Relaxed structures: Ag6Cu6Sn3Sb

Biaxial strain was applied to Ag6Cu6Sn3Sb in the (001) plane. Positive strain is tensile. Indices refer to the conventional cell of the ordered crystal (Pmm2). The atoms and the rest of the lattice relaxed, so that the only stress is the imposed one.

Ag6Cu6Sn3Sb (Pmm2), -1.5% biaxial strain in the (001) plane, relaxed in PBEsol (VASP):
{"group": "Pmm2", "cell": {"a": 4.444, "b": 5.696, "c": 10.217}, "sites": [["Ag", "1b", 0, 0.5, 0.1534], ["Ag", "1c", 0.5, 0, 0.3456], ["Ag", "2g", 0, 0.2456, 0.9178], ["Ag", "2g", 0, 0.2551, 0.4323], ["Cu", "1b", 0, 0.5, 0.6572], ["Cu", "1c", 0.5, 0, 0.8358], ["Cu", "2h", 0.5, 0.2355, 0.0751], ["Cu", "2h", 0.5, 0.2527, 0.5889], ["Sb", "1d", 0.5, 0.5, 0.8184], ["Sn", "1a", 0, 0, 0.165], ["Sn", "1a", 0, 0, 0.6697], ["Sn", "1d", 0.5, 0.5, 0.3266]]}

Ag6Cu6Sn3Sb (Pmm2), -3% biaxial strain in the (001) plane, relaxed in PBEsol (VASP):
{"group": "Pmm2", "cell": {"a": 4.376, "b": 5.609, "c": 10.459}, "sites": [["Ag", "1b", 0, 0.5, 0.1511], ["Ag", "1c", 0.5, 0, 0.3451], ["Ag", "2g", 0, 0.2462, 0.9195], ["Ag", "2g", 0, 0.2544, 0.4347], ["Cu", "1b", 0, 0.5, 0.6544], ["Cu", "1c", 0.5, 0, 0.8387], ["Cu", "2h", 0.5, 0.2368, 0.075], ["Cu", "2h", 0.5, 0.2522, 0.588], ["Sb", "1d", 0.5, 0.5, 0.8142], ["Sn", "1a", 0, 0, 0.1661], ["Sn", "1a", 0, 0, 0.6723], ["Sn", "1d", 0.5, 0.5, 0.3234]]}

Ag6Cu6Sn3Sb (Pmm2), -4.5% biaxial strain in the (001) plane, relaxed in PBEsol (VASP):
{"group": "Pmm2", "cell": {"a": 4.309, "b": 5.522, "c": 10.75}, "sites": [["Ag", "1b", 0, 0.5, 0.1473], ["Ag", "1c", 0.5, 0, 0.3462], ["Ag", "2g", 0, 0.2469, 0.9213], ["Ag", "2g", 0, 0.2542, 0.4374], ["Cu", "1b", 0, 0.5, 0.651], ["Cu", "1c", 0.5, 0, 0.8425], ["Cu", "2h", 0.5, 0.2369, 0.0744], ["Cu", "2h", 0.5, 0.2515, 0.5875], ["Sb", "1d", 0.5, 0.5, 0.8092], ["Sn", "1a", 0, 0, 0.1684], ["Sn", "1a", 0, 0, 0.6755], ["Sn", "1d", 0.5, 0.5, 0.3188]]}

Ag6Cu6Sn3Sb (Pmm2), -4.5% biaxial strain in the (001) plane, other dimensions held, relaxed in PBEsol (VASP):
{"group": "Pmm2", "cell": {"a": 4.309, "b": 5.522, "c": 9.954}, "sites": [["Ag", "1b", 0, 0.5, 0.1564], ["Ag", "1c", 0.5, 0, 0.3405], ["Ag", "2g", 0, 0.2463, 0.9181], ["Ag", "2g", 0, 0.254, 0.432], ["Cu", "1b", 0, 0.5, 0.6591], ["Cu", "1c", 0.5, 0, 0.8344], ["Cu", "2h", 0.5, 0.2407, 0.0757], ["Cu", "2h", 0.5, 0.2516, 0.5882], ["Sb", "1d", 0.5, 0.5, 0.8192], ["Sn", "1a", 0, 0, 0.1646], ["Sn", "1a", 0, 0, 0.6703], ["Sn", "1d", 0.5, 0.5, 0.3279]]}
